Orthorhombic LiCu2VO3 from first principles

The starting structure is that of Li3CuO3 (P42/mnm), with Cu replaced by V, and the Li on one of its sites replaced by Cu.

Method
VASP relaxed the atoms and the lattice in PBE+U, with PBE PAW potentials (Li_sv, O, V_pv, Cu), a 520 eV cutoff, Gaussian smearing of 0.05 eV, U = 3.25 eV on V d and 3×3×6 k-points along the computed cell's own vectors. r2SCAN was run once at that geometry, with no U, from the same starting spins. The spins are collinear and spin–orbit coupling is left out, so no moment has an orbital part. An atom's moment is the part within a sphere round it, so the atoms' moments needn't add up to the cell's. In a test, such moments on V to Ni lay typically 0.2 to 0.4 μB from measured ordered moments. In a test, a search of spin orders like the one below ended with antiparallel spins for three in four known antiferromagnets, and with parallel ones for seven in eight ferromagnets.

Computing times, on virtual CPUs of a shared server
Method | k-points | Work | Runs | Total CPU time
PBE+U (VASP) | 3×3×6 | 1 cell of 28 atoms, relaxed | 20 | 42 h
r2SCAN (VASP) | 3×3×6 | 1 cell of 28 atoms, fixed geometry | 1 | 1.9 h
A total includes any relaxation, mostly from another method's geometry, and further runs for band edges, spin states, other properties or references, whose cells and meshes can differ.

The PBE+U formation energy is against the pure elements, each relaxed by the same method but with no U on V. It includes the fitted corrections of Wang et al. (2021) that the Materials Project uses: −0.687 eV for each O and −1.700 eV for each V. In a test on known compounds, such values lay typically 0.05 eV per atom from measured enthalpies, and over 0.18 in one case of ten. It doesn't show whether the crystal is stable against other compounds.

Structure
The crystal is orthorhombic (Pnnm). Its 28-atom cell in extended XYZ format, in Å:
28
Lattice="9.5214 0 0 0 9.6959 0 0 0 3.6347" pbc="T T T"
Li 3.239 6.648 1.817
Li 8 7.896 0
Li 6.282 3.048 1.817
Li 1.522 1.8 0
O 5.661 3.894 0
O 8.621 8.742 1.817
O 3.86 5.802 0
O 0.901 0.954 1.817
O 3.503 1.963 0
O 6.38 0.937 1.817
O 3.142 8.759 1.817
O 6.019 7.733 0
O 1.258 6.811 1.817
O 8.263 2.885 1.817
O 1.619 3.911 0
O 7.902 5.785 0
V 5.883 5.794 0
V 1.122 8.75 1.817
V 8.399 0.946 1.817
V 3.638 3.902 0
Cu 0.958 6.477 0
Cu 1.304 4.148 1.817
Cu 8.217 5.547 1.817
Cu 8.564 3.219 0
Cu 3.803 1.629 1.817
Cu 5.719 8.067 1.817
Cu 6.065 0.7 0
Cu 3.457 8.996 0

Spin moments in μB, in the same order of atoms:
PBE+U: 0.00 0.00 0.00 0.00 −0.03 0.02 0.02 −0.03 0.02 0.01 −0.01 −0.02 −0.02 0.02 0.01 −0.01 1.76 1.76 −1.76 −1.76 0.05 −0.05 0.05 −0.05 −0.05 0.05 −0.05 0.05
r2SCAN: 0.00 0.00 0.00 0.00 −0.03 0.03 0.03 −0.03 0.03 0.00 0.00 −0.03 −0.03 0.03 0.00 0.00 1.46 1.46 −1.46 −1.46 0.02 −0.04 0.04 −0.02 −0.02 0.02 −0.04 0.04

Results
Net spin moment of the 28-atom cell: PBE+U gives 0.00 μB, r2SCAN gives 0.00 μB
Formation energy: PBE+U gives −1.400 eV/atom
Volume: PBE+U gives 11.98 Å³ per atom

In PBE+U the state given has antiparallel spins that cancel, and a gap at the computed k-points. Its spins started with sizes of 3 μB on V. The crystal was first relaxed from a start with parallel spins, and two other patterns of signs were then tried at that geometry. The lower lay 70 meV per atom of V below the first state, so it was relaxed in its turn and is the one given. The first had parallel spins, with a net moment of 6.66 μB for this cell. An order that wasn't tried may lie lower. The relaxation kept the symmetry of the atoms and their starting spins. Any distortions of under 0.02 Å were then averaged out. The crystal started in the space group P42/mnm and ended in Pnnm. That change may belong to this one state at 0 K, and need not be seen in a sample.